Relaxed structures: Sn5S2Se3

In Sn5S2Se3, every Sn atom was replaced by Ge or Pb. Each began in the structure of Sn5S2Se3, and the atoms and the lattice relaxed within its symmetry.

Ge5S2Se3 (R-3m), held on the lattice of Sn5S2Se3, relaxed in PBE (VASP):
{"group": "R-3m", "cell": {"a": 4.224, "c": 51.709}, "sites": [["Ge", "3b", 0, 0, 0.5], ["Ge", "6c", 0, 0, 0.1029], ["Ge", "6c", 0, 0, 0.2991], ["S", "6c", 0, 0, 0.1986], ["Se", "3a", 0, 0, 0], ["Se", "6c", 0, 0, 0.4018]]}
